Relaxed structures: VFe5S8

Biaxial strain was applied to VFe5S8 in the (001) plane. Positive strain is tensile. Indices refer to the conventional cell of the ordered crystal (Pm). The atoms and the rest of the lattice relaxed, so that the only stress is the imposed one.

VFe5S8 (Pm), -0.8% biaxial strain in the (001) plane, relaxed in r2SCAN (VASP):
{"group": "Pm", "cell": {"a": 8.644, "b": 3.192, "c": 8.817, "beta": 117.9}, "sites": [["Fe", "1a", 0.1137, 0, 0.5581], ["Fe", "1a", 0.4322, 0, 0.5514], ["Fe", "1b", 0.4672, 0.5, 0.1439], ["Fe", "1b", 0.6726, 0.5, 0.5383], ["Fe", "1b", 0.8705, 0.5, 0.3261], ["S", "1a", 0.0181, 0, 0.2882], ["S", "1a", 0.2749, 0, 0.002], ["S", "1a", 0.6673, 0, 0.3325], ["S", "1a", 0.7064, 0, 0.7179], ["S", "1b", 0.3243, 0.5, 0.6553], ["S", "1b", 0.3824, 0.5, 0.3559], ["S", "1b", 0.6532, 0.5, 0.034], ["S", "1b", 0.9688, 0.5, 0.6128], ["V", "1a", 0.4483, 0, 0.8836]]}

VFe5S8 (Pm), -0.8% biaxial strain in the (001) plane, relaxed in PBEsol (VASP):
{"group": "Pm", "cell": {"a": 8.419, "b": 3.171, "c": 8.641, "beta": 117.59}, "sites": [["Fe", "1a", 0.1172, 0, 0.5586], ["Fe", "1a", 0.4295, 0, 0.5507], ["Fe", "1b", 0.4652, 0.5, 0.1403], ["Fe", "1b", 0.6685, 0.5, 0.5367], ["Fe", "1b", 0.8738, 0.5, 0.3306], ["S", "1a", 0.0205, 0, 0.2851], ["S", "1a", 0.2693, 0, 0.0019], ["S", "1a", 0.6671, 0, 0.3316], ["S", "1a", 0.7087, 0, 0.7208], ["S", "1b", 0.3243, 0.5, 0.6567], ["S", "1b", 0.3746, 0.5, 0.351], ["S", "1b", 0.6608, 0.5, 0.033], ["S", "1b", 0.9708, 0.5, 0.6198], ["V", "1a", 0.4497, 0, 0.8832]]}

VFe5S8 (Pm), -1.6% biaxial strain in the (001) plane, relaxed in r2SCAN (VASP):
{"group": "Pm", "cell": {"a": 8.574, "b": 3.167, "c": 8.838, "beta": 117.41}, "sites": [["Fe", "1a", 0.1136, 0, 0.5557], ["Fe", "1a", 0.432, 0, 0.5522], ["Fe", "1b", 0.4663, 0.5, 0.1442], ["Fe", "1b", 0.6719, 0.5, 0.5374], ["Fe", "1b", 0.8714, 0.5, 0.3258], ["S", "1a", 0.0208, 0, 0.2877], ["S", "1a", 0.2729, 0, 0.0028], ["S", "1a", 0.667, 0, 0.332], ["S", "1a", 0.7065, 0, 0.7174], ["S", "1b", 0.3243, 0.5, 0.6568], ["S", "1b", 0.3814, 0.5, 0.3566], ["S", "1b", 0.6547, 0.5, 0.0345], ["S", "1b", 0.9678, 0.5, 0.6116], ["V", "1a", 0.4493, 0, 0.8854]]}

VFe5S8 (Pm), -1.6% biaxial strain in the (001) plane, relaxed in PBEsol (VASP):
{"group": "Pm", "cell": {"a": 8.351, "b": 3.145, "c": 8.667, "beta": 117.16}, "sites": [["Fe", "1a", 0.117, 0, 0.5568], ["Fe", "1a", 0.4301, 0, 0.5518], ["Fe", "1b", 0.4638, 0.5, 0.1402], ["Fe", "1b", 0.6687, 0.5, 0.5365], ["Fe", "1b", 0.8739, 0.5, 0.3301], ["S", "1a", 0.0232, 0, 0.285], ["S", "1a", 0.2665, 0, 0.0019], ["S", "1a", 0.6664, 0, 0.3309], ["S", "1a", 0.7098, 0, 0.7209], ["S", "1b", 0.3248, 0.5, 0.6581], ["S", "1b", 0.3741, 0.5, 0.3518], ["S", "1b", 0.6621, 0.5, 0.0333], ["S", "1b", 0.9699, 0.5, 0.6186], ["V", "1a", 0.4497, 0, 0.8841]]}

VFe5S8 (Pm), -2.4% biaxial strain in the (001) plane, relaxed in r2SCAN (VASP):
{"group": "Pm", "cell": {"a": 8.505, "b": 3.141, "c": 8.856, "beta": 116.68}, "sites": [["Fe", "1a", 0.1123, 0, 0.5526], ["Fe", "1a", 0.4313, 0, 0.5528], ["Fe", "1b", 0.466, 0.5, 0.1448], ["Fe", "1b", 0.6703, 0.5, 0.5361], ["Fe", "1b", 0.8724, 0.5, 0.3243], ["S", "1a", 0.0239, 0, 0.2868], ["S", "1a", 0.2721, 0, 0.0041], ["S", "1a", 0.6666, 0, 0.3314], ["S", "1a", 0.7053, 0, 0.7168], ["S", "1b", 0.3235, 0.5, 0.6588], ["S", "1b", 0.3806, 0.5, 0.3577], ["S", "1b", 0.6574, 0.5, 0.0361], ["S", "1b", 0.9657, 0.5, 0.6093], ["V", "1a", 0.4524, 0, 0.8883]]}

VFe5S8 (Pm), -2.4% biaxial strain in the (001) plane, relaxed in PBEsol (VASP):
{"group": "Pm", "cell": {"a": 8.284, "b": 3.119, "c": 8.692, "beta": 116.68}, "sites": [["Fe", "1a", 0.1167, 0, 0.5551], ["Fe", "1a", 0.4305, 0, 0.5528], ["Fe", "1b", 0.4625, 0.5, 0.14], ["Fe", "1b", 0.6687, 0.5, 0.5362], ["Fe", "1b", 0.8741, 0.5, 0.3294], ["S", "1a", 0.0261, 0, 0.285], ["S", "1a", 0.2638, 0, 0.0018], ["S", "1a", 0.6657, 0, 0.3302], ["S", "1a", 0.7105, 0, 0.721], ["S", "1b", 0.325, 0.5, 0.6595], ["S", "1b", 0.3737, 0.5, 0.3527], ["S", "1b", 0.6635, 0.5, 0.0337], ["S", "1b", 0.969, 0.5, 0.6173], ["V", "1a", 0.4501, 0, 0.8853]]}

VFe5S8 (Pm), -2.4% biaxial strain in the (001) plane, other dimensions held, relaxed in r2SCAN (VASP):
{"group": "Pm", "cell": {"a": 8.505, "b": 3.141, "c": 8.748, "beta": 117.78}, "sites": [["Fe", "1a", 0.1148, 0, 0.5545], ["Fe", "1a", 0.4352, 0, 0.5546], ["Fe", "1b", 0.463, 0.5, 0.1432], ["Fe", "1b", 0.6752, 0.5, 0.5406], ["Fe", "1b", 0.8712, 0.5, 0.3234], ["S", "1a", 0.0211, 0, 0.2831], ["S", "1a", 0.2657, 0, 0.0003], ["S", "1a", 0.667, 0, 0.3324], ["S", "1a", 0.7128, 0, 0.7241], ["S", "1b", 0.3252, 0.5, 0.6561], ["S", "1b", 0.3798, 0.5, 0.3558], ["S", "1b", 0.6539, 0.5, 0.0338], ["S", "1b", 0.9703, 0.5, 0.6139], ["V", "1a", 0.445, 0, 0.8842]]}

VFe5S8 (Pm), -2.4% biaxial strain in the (001) plane, other dimensions held, relaxed in PBEsol (VASP):
{"group": "Pm", "cell": {"a": 8.283, "b": 3.119, "c": 8.573, "beta": 117.41}, "sites": [["Fe", "1a", 0.1176, 0, 0.5553], ["Fe", "1a", 0.4332, 0, 0.554], ["Fe", "1b", 0.4608, 0.5, 0.1393], ["Fe", "1b", 0.6717, 0.5, 0.5393], ["Fe", "1b", 0.8737, 0.5, 0.3277], ["S", "1a", 0.0238, 0, 0.2804], ["S", "1a", 0.2594, 0, 0.9995], ["S", "1a", 0.6665, 0, 0.3313], ["S", "1a", 0.7155, 0, 0.7274], ["S", "1b", 0.3254, 0.5, 0.6575], ["S", "1b", 0.3721, 0.5, 0.3509], ["S", "1b", 0.6618, 0.5, 0.0323], ["S", "1b", 0.9723, 0.5, 0.6214], ["V", "1a", 0.4462, 0, 0.8837]]}
